Relaxed structures: HfZr2TiN4

A uniaxial stress strained HfZr2TiN4 along [100]. Positive strain is tensile. Indices refer to the conventional cell of the ordered crystal (Pmm2). The atoms and the rest of the lattice relaxed, so that the only stress is the imposed one.

HfZr2TiN4 (Pmm2), relaxed in PBE (VASP):
{"group": "Pmm2", "cell": {"a": 3.13, "b": 5.399, "c": 5.413}, "sites": [["Hf", "1b", 0, 0.5, 0.3318], ["N", "2g", 0, 0.2443, 0.009], ["N", "2h", 0.5, 0.2481, 0.4906], ["Ti", "1c", 0.5, 0, 0.1665], ["Zr", "1a", 0, 0, 0.6671], ["Zr", "1d", 0.5, 0.5, 0.8356]]}

HfZr2TiN4 (Pmm2), -1% uniaxial strain along [100], relaxed in PBE (VASP):
{"group": "Pmm2", "cell": {"a": 3.098, "b": 5.407, "c": 5.428}, "sites": [["Hf", "1b", 0, 0.5, 0.332], ["N", "2g", 0, 0.244, 0.0091], ["N", "2h", 0.5, 0.2482, 0.4907], ["Ti", "1c", 0.5, 0, 0.1657], ["Zr", "1a", 0, 0, 0.6667], ["Zr", "1d", 0.5, 0.5, 0.8359]]}

HfZr2TiN4 (Pmm2), +1% uniaxial strain along [100], relaxed in PBE (VASP):
{"group": "Pmm2", "cell": {"a": 3.161, "b": 5.391, "c": 5.398}, "sites": [["Hf", "1b", 0, 0.5, 0.3315], ["N", "2g", 0, 0.2446, 0.0088], ["N", "2h", 0.5, 0.248, 0.4904], ["Ti", "1c", 0.5, 0, 0.1673], ["Zr", "1a", 0, 0, 0.6675], ["Zr", "1d", 0.5, 0.5, 0.8352]]}

HfZr2TiN4 (Pmm2), +2% uniaxial strain along [100], relaxed in PBE (VASP):
{"group": "Pmm2", "cell": {"a": 3.192, "b": 5.384, "c": 5.383}, "sites": [["Hf", "1b", 0, 0.5, 0.3311], ["N", "2g", 0, 0.2449, 0.0087], ["N", "2h", 0.5, 0.248, 0.4903], ["Ti", "1c", 0.5, 0, 0.1683], ["Zr", "1a", 0, 0, 0.668], ["Zr", "1d", 0.5, 0.5, 0.8348]]}

HfZr2TiN4 (Pmm2), +2% uniaxial strain along [100], relaxed in r2SCAN (VASP):
{"group": "Pmm2", "cell": {"a": 3.182, "b": 5.371, "c": 5.366}, "sites": [["Hf", "1b", 0, 0.5, 0.3316], ["N", "2g", 0, 0.2454, 0.0096], ["N", "2h", 0.5, 0.2483, 0.4893], ["Ti", "1c", 0.5, 0, 0.1677], ["Zr", "1a", 0, 0, 0.6685], ["Zr", "1d", 0.5, 0.5, 0.8342]]}

HfZr2TiN4 (Pmm2), +2% uniaxial strain along [100], other dimensions held, relaxed in PBE (VASP):
{"group": "Pmm2", "cell": {"a": 3.192, "b": 5.399, "c": 5.414}, "sites": [["Hf", "1b", 0, 0.5, 0.331], ["N", "2g", 0, 0.245, 0.0087], ["N", "2h", 0.5, 0.2481, 0.4904], ["Ti", "1c", 0.5, 0, 0.1681], ["Zr", "1a", 0, 0, 0.6679], ["Zr", "1d", 0.5, 0.5, 0.8349]]}
